Relaxed structures from a DFT study of S on O's site in BeO (P63mc); neutral

They can include metastable forms, forms that only their symmetry keeps from distorting, and reference structures, such as a clean host or a free molecule. Many lattices were held, and may come from another functional.

A supercell with the defect (36 Be, 35 O and 1 S atoms), relaxed in r2SCAN:
72
Lattice="8.0785 0 0 4.0393 6.9962 0 0 0 8.7474" pbc="T T T"
Be 4.041 3.885 0.013
Be 8.08 6.218 -0.001
S 8.081 1.553 1.63
O 2.749 1.542 1.656
O 5.333 1.542 1.656
O 4.041 3.885 1.658
O 6.717 3.938 1.656
O 9.444 3.938 1.656
O 5.425 6.176 1.656
O 8.08 6.217 1.659
O 10.736 6.176 1.656
Be 4.038 0.778 2.191
Be 2.692 3.111 2.187
Be 5.384 3.111 2.187
Be 4.038 5.443 2.187
Be 6.732 5.443 2.191
Be 9.423 5.443 2.191
Be 1.544 0.664 2.284
Be 6.532 0.664 2.284
Be 8.077 3.34 2.284
O 4.038 0.776 3.847
O 2.691 3.111 3.841
O 5.384 3.111 3.841
O 4.038 5.443 3.841
O 6.733 5.444 3.847
O 9.421 5.444 3.847
O 1.39 0.753 3.903
O 6.685 0.753 3.903
O 8.077 3.163 3.903
Be 8.08 1.553 4.35
Be 2.715 1.561 4.396
Be 5.367 1.561 4.396
Be 4.041 3.885 4.374
Be 6.717 3.899 4.396
Be 9.443 3.899 4.396
Be 5.391 6.196 4.396
Be 8.08 6.218 4.384
Be 10.769 6.196 4.396
O 2.711 1.564 6.025
O 5.371 1.564 6.025
O 8.08 1.553 6.011
O 4.041 3.885 6.033
O 6.716 3.894 6.025
O 9.445 3.894 6.025
O 5.387 6.198 6.025
O 8.08 6.217 6.03
O 10.774 6.198 6.025
Be 1.37 0.764 6.507
Be 6.706 0.764 6.508
Be 8.077 3.14 6.508
Be 4.038 0.779 6.568
Be 2.696 3.114 6.571
Be 5.38 3.114 6.571
Be 4.038 5.437 6.571
Be 6.731 5.443 6.568
Be 9.424 5.443 6.568
O 1.382 0.758 8.125
O 6.694 0.758 8.125
O 8.077 3.153 8.125
O 4.038 0.775 8.21
O 2.689 3.11 8.224
O 5.386 3.11 8.224
O 4.038 5.445 8.224
O 6.734 5.445 8.21
O 9.42 5.445 8.21
Be 8.08 1.553 8.445
Be 2.696 1.545 8.739
Be 5.386 1.545 8.739
Be 6.74 3.89 8.739
Be 9.42 3.89 8.739
Be 5.395 6.221 8.739
Be 10.765 6.221 8.739

A supercell with the defect (96 Be, 95 O and 1 S atoms), relaxed in r2SCAN:
192
Lattice="10.7714 0 0 5.3857 9.3283 0 0 0 13.1211" pbc="T T T"
Be 4.038 3.886 0.003
Be 6.733 3.886 0.003
Be 5.386 6.22 0.003
S 10.771 1.555 1.635
O 2.768 1.54 1.657
O 8.003 1.54 1.657
O 5.386 1.556 1.651
O 4.042 3.888 1.655
O 6.729 3.888 1.655
O 9.399 3.959 1.657
O 12.143 3.959 1.657
O 5.385 6.215 1.655
O 8.077 6.218 1.65
O 10.771 6.231 1.656
O 13.465 6.218 1.651
O 6.782 8.492 1.657
O 9.435 8.545 1.656
O 12.107 8.545 1.656
O 14.76 8.492 1.657
Be 4.08 0.774 2.191
Be 6.692 0.774 2.191
Be 2.695 3.111 2.192
Be 5.386 3.112 2.187
Be 8.077 3.111 2.191
Be 4.041 5.441 2.187
Be 6.731 5.441 2.187
Be 9.408 5.478 2.192
Be 12.135 5.478 2.192
Be 8.102 7.741 2.192
Be 13.442 7.741 2.192
Be 5.386 7.772 2.191
Be 10.772 7.774 2.191
Be 1.559 0.655 2.284
Be 9.213 0.655 2.284
Be 10.772 3.355 2.284
O 4.051 0.775 3.85
O 6.721 0.775 3.85
O 2.692 3.109 3.848
O 5.386 3.109 3.842
O 8.081 3.109 3.848
O 4.039 5.442 3.842
O 6.733 5.442 3.842
O 9.422 5.453 3.85
O 12.122 5.453 3.85
O 5.386 7.776 3.848
O 8.087 7.765 3.85
O 10.772 7.774 3.846
O 13.456 7.765 3.85
O 1.397 0.749 3.905
O 9.375 0.749 3.905
O 10.772 3.167 3.905
Be 2.714 1.557 4.406
Be 5.386 1.555 4.384
Be 8.057 1.557 4.406
Be 10.771 1.554 4.36
Be 4.041 3.888 4.375
Be 6.73 3.888 4.375
Be 9.411 3.904 4.406
Be 12.131 3.904 4.406
Be 5.386 6.216 4.375
Be 8.077 6.218 4.384
Be 10.771 6.223 4.383
Be 13.465 6.218 4.384
Be 6.74 8.531 4.406
Be 9.429 8.548 4.383
Be 12.114 8.548 4.383
Be 14.802 8.531 4.406
O 2.702 1.559 6.045
O 5.385 1.557 6.033
O 8.069 1.559 6.045
O 10.771 1.554 6.024
O 4.042 3.888 6.028
O 6.729 3.888 6.028
O 9.416 3.893 6.045
O 12.127 3.893 6.045
O 5.386 6.215 6.028
O 8.076 6.218 6.033
O 10.771 6.22 6.033
O 13.466 6.218 6.033
O 6.733 8.54 6.045
O 14.81 8.54 6.045
O 9.426 8.55 6.033
O 12.117 8.55 6.033
Be 1.348 0.777 6.559
Be 4.045 0.776 6.569
Be 6.727 0.776 6.569
Be 9.424 0.777 6.559
Be 2.701 3.114 6.57
Be 5.386 3.111 6.564
Be 8.071 3.114 6.57
Be 10.772 3.111 6.559
Be 4.041 5.441 6.564
Be 6.731 5.441 6.564
Be 9.424 5.447 6.569
Be 12.12 5.447 6.569
Be 5.386 7.765 6.57
Be 8.082 7.77 6.569
Be 10.772 7.774 6.566
Be 13.461 7.77 6.569
O 1.348 0.777 8.209
O 4.044 0.775 8.213
O 6.728 0.775 8.213
O 9.424 0.777 8.209
O 2.699 3.113 8.212
O 5.386 3.111 8.216
O 8.073 3.113 8.212
O 10.772 3.111 8.209
O 4.041 5.441 8.216
O 6.732 5.441 8.216
O 9.425 5.447 8.213
O 12.118 5.447 8.213
O 5.386 7.767 8.212
O 8.083 7.771 8.213
O 10.772 7.774 8.215
O 13.46 7.771 8.213
Be 2.7 1.557 8.735
Be 5.386 1.555 8.749
Be 8.071 1.557 8.735
Be 10.771 1.555 8.733
Be 9.419 3.891 8.735
Be 12.124 3.891 8.735
Be 8.078 6.218 8.749
Be 10.771 6.221 8.748
Be 13.465 6.218 8.749
Be 6.733 8.543 8.735
Be 9.426 8.55 8.748
Be 12.116 8.55 8.748
Be 14.81 8.543 8.735
Be 4.041 3.888 8.752
Be 6.73 3.888 8.752
Be 5.386 6.216 8.752
O 2.705 1.56 10.377
O 5.385 1.556 10.398
O 8.066 1.56 10.377
O 10.771 1.554 10.383
O 4.041 3.888 10.403
O 6.73 3.888 10.403
O 9.414 3.895 10.377
O 12.128 3.895 10.377
O 5.385 6.217 10.403
O 8.077 6.218 10.398
O 10.771 6.22 10.397
O 13.466 6.218 10.398
O 6.734 8.537 10.377
O 14.808 8.537 10.377
O 9.426 8.55 10.397
O 12.117 8.55 10.397
Be 1.374 0.762 10.877
Be 4.044 0.777 10.928
Be 6.728 0.777 10.928
Be 9.398 0.762 10.877
Be 2.694 3.11 10.928
Be 5.386 3.11 10.937
Be 8.078 3.11 10.928
Be 10.772 3.142 10.877
Be 4.04 5.441 10.937
Be 6.732 5.441 10.937
Be 9.424 5.445 10.928
Be 12.12 5.445 10.928
Be 5.386 7.773 10.928
Be 8.081 7.77 10.928
Be 10.772 7.774 10.932
Be 13.462 7.77 10.928
O 1.387 0.755 12.497
O 9.385 0.755 12.497
O 10.772 3.156 12.497
O 4.047 0.775 12.578
O 6.725 0.775 12.578
O 2.689 3.107 12.588
O 5.386 3.11 12.589
O 8.084 3.107 12.588
O 4.04 5.442 12.589
O 6.733 5.442 12.589
O 9.424 5.449 12.578
O 12.119 5.449 12.578
O 5.386 7.779 12.588
O 8.085 7.769 12.578
O 10.772 7.774 12.583
O 13.458 7.769 12.578
Be 10.771 1.555 12.82
Be 2.699 1.546 13.111
Be 8.072 1.546 13.111
Be 5.386 1.553 13.116
Be 9.429 3.897 13.111
Be 12.113 3.897 13.111
Be 8.079 6.219 13.116
Be 10.771 6.222 13.117
Be 13.463 6.219 13.116
Be 6.743 8.549 13.111
Be 9.428 8.549 13.117
Be 12.114 8.549 13.117
Be 14.8 8.55 13.111

A supercell with the defect (36 Be, 35 O and 1 S atoms), relaxed in HSE06 with r2SCAN's correction to the forces for the k-mesh:
72
Lattice="8.0527 0 0 4.0263 6.9738 0 0 0 8.7199" pbc="T T T"
Be 4.028 3.873 0.013
Be 8.054 6.198 0
S 8.055 1.548 1.624
O 2.74 1.538 1.65
O 5.317 1.538 1.65
O 4.028 3.873 1.653
O 6.695 3.925 1.65
O 9.414 3.925 1.65
O 5.406 6.156 1.65
O 8.055 6.197 1.654
O 10.703 6.156 1.65
Be 4.025 0.774 2.185
Be 2.683 3.1 2.18
Be 5.368 3.101 2.18
Be 4.025 5.426 2.18
Be 6.711 5.426 2.185
Be 9.392 5.426 2.185
Be 1.54 0.661 2.278
Be 6.51 0.661 2.278
Be 8.052 3.331 2.278
O 4.025 0.773 3.834
O 2.683 3.101 3.828
O 5.367 3.101 3.828
O 4.025 5.425 3.828
O 6.712 5.427 3.834
O 9.391 5.427 3.834
O 1.385 0.751 3.891
O 6.665 0.751 3.891
O 8.051 3.152 3.891
Be 8.054 1.548 4.335
Be 2.706 1.557 4.382
Be 5.35 1.557 4.382
Be 4.028 3.873 4.361
Be 6.695 3.887 4.382
Be 9.413 3.887 4.382
Be 5.373 6.176 4.382
Be 8.054 6.198 4.371
Be 10.735 6.176 4.382
O 8.055 1.548 5.992
O 2.703 1.559 6.006
O 5.354 1.559 6.006
O 4.028 3.873 6.013
O 6.695 3.882 6.006
O 9.414 3.882 6.006
O 5.369 6.178 6.006
O 8.055 6.197 6.011
O 10.74 6.178 6.006
Be 1.365 0.762 6.486
Be 4.025 0.776 6.548
Be 6.685 0.762 6.486
Be 8.052 3.129 6.486
Be 6.71 5.425 6.548
Be 9.393 5.425 6.548
Be 2.688 3.103 6.551
Be 5.362 3.103 6.551
Be 4.025 5.42 6.551
O 1.377 0.755 8.1
O 6.672 0.755 8.1
O 8.051 3.143 8.1
O 4.025 0.773 8.184
O 2.681 3.1 8.198
O 5.369 3.1 8.198
O 4.025 5.428 8.198
O 6.712 5.427 8.184
O 9.39 5.427 8.184
Be 8.054 1.548 8.417
Be 2.686 1.541 8.712
Be 5.369 1.541 8.712
Be 6.719 3.878 8.712
Be 9.39 3.878 8.712
Be 5.377 6.201 8.712
Be 10.731 6.201 8.712

A supercell with the defect (36 Be, 35 O and 1 S atoms), relaxed in PBEsol with r2SCAN's correction to the forces for the k-mesh:
72
Lattice="8.0834 0 0 4.0417 7.0004 0 0 0 8.7516" pbc="T T T"
Be 4.043 3.888 0.013
Be 8.085 6.221 0
S 8.085 1.554 1.629
O 2.75 1.544 1.656
O 5.338 1.544 1.655
O 4.044 3.888 1.659
O 6.72 3.939 1.656
O 9.451 3.938 1.655
O 5.426 6.18 1.656
O 8.085 6.221 1.66
O 10.745 6.18 1.655
Be 4.04 0.777 2.193
Be 2.692 3.112 2.188
Be 5.388 3.112 2.188
Be 4.04 5.447 2.188
Be 6.737 5.447 2.193
Be 9.427 5.447 2.193
Be 1.546 0.664 2.287
Be 6.535 0.663 2.287
Be 8.082 3.344 2.287
O 4.04 0.776 3.847
O 2.693 3.113 3.842
O 5.387 3.113 3.842
O 4.04 5.446 3.842
O 6.737 5.448 3.847
O 9.426 5.448 3.847
O 1.39 0.754 3.905
O 6.69 0.754 3.905
O 8.082 3.164 3.906
Be 8.085 1.554 4.347
Be 2.717 1.563 4.398
Be 5.37 1.563 4.398
Be 4.043 3.888 4.377
Be 6.72 3.901 4.398
Be 9.45 3.901 4.398
Be 5.393 6.199 4.398
Be 8.085 6.221 4.387
Be 10.777 6.199 4.398
O 2.714 1.565 6.028
O 5.374 1.565 6.028
O 8.085 1.554 6.013
O 4.044 3.888 6.035
O 6.72 3.897 6.028
O 9.451 3.897 6.028
O 5.39 6.201 6.028
O 8.085 6.221 6.033
O 10.781 6.201 6.028
Be 1.37 0.765 6.509
Be 6.71 0.765 6.509
Be 8.082 3.141 6.509
Be 4.04 0.779 6.573
Be 2.698 3.115 6.576
Be 5.383 3.116 6.576
Be 4.04 5.44 6.576
Be 6.735 5.446 6.573
Be 9.429 5.446 6.573
O 1.383 0.758 8.13
O 6.697 0.758 8.13
O 8.082 3.156 8.13
O 4.04 0.776 8.215
O 2.691 3.112 8.228
O 5.389 3.112 8.228
O 4.04 5.449 8.228
O 6.737 5.448 8.215
O 9.426 5.448 8.215
Be 8.085 1.554 8.446
Be 2.696 1.546 8.745
Be 5.391 1.546 8.745
Be 6.745 3.892 8.745
Be 9.425 3.891 8.745
Be 5.397 6.225 8.745
Be 10.773 6.226 8.745
